Co3NiSiSn (P3m1)

Co3NiSiSn was derived from Co3NiSiGe (P3m1; itself made from Co2Ge by substitution) by replacing Ge by Sn.

Method
We optimised the atoms and lattice with plane-wave PBEsol in GPAW, keeping the symmetry. We then ran LDA (VASP) on the result. For comparison we relaxed it with the machine-learned potential SevenNet-0.

Computing times, on virtual CPUs of a shared server
Method | k-points | One run
PBEsol (GPAW) | 11×11×8 | 3.6 min on 8 CPUs
LDA (VASP) | 11×11×8 | not given
SevenNet-0 | n/a | under 1 s on 1 CPU
One run is the wall time to compute the 6-atom cell from scratch, at fixed geometry with those k-points, plus any analysis of its bands, orbitals and charges, which differs between methods.

A machine-learned potential finds that this structure, once disturbed, distorts and gains at least 35 meV per atom. The density of states is a broadened average over interpolated bands, and can be 20% or more from the value at the Fermi level itself. Bulk Co3NiSiSn was computed with parallel spins. At its relaxed geometry under PBEsol, one antiparallel start ends within 15 meV per magnetic atom, so the true order is left open.

Properties
Property | PBEsol | SevenNet-0 | LDA
Formation energy (eV/atom) | −0.168 | −0.202 | n/a
Spin moment per atom (μB) | 0.27 | n/a | 0.00
Volume per atom (Å³) | 11.87 | 12.26 | n/a
Density of states at E_F (states/eV per atom) | 1.03 | n/a | 1.00

It has no band gap in PBEsol, and the states at the Fermi level are mainly Co d and Ni d.

Stability
At 0 K, SevenNet-0 finds almost no stiffness against one strain.

Structure
The crystal is trigonal, P3m1 (No. 156), with a = 4.015 Å, c = 5.102 Å. Its sites are Si 1b (1/3, 2/3, 0.290); Co 1c (2/3, 1/3, 0.201), 1a (0, 0, 0.471), 1b (1/3, 2/3, 0.843); Ni 1a (0, 0, 0.000); Sn 1c (2/3, 1/3, 0.696).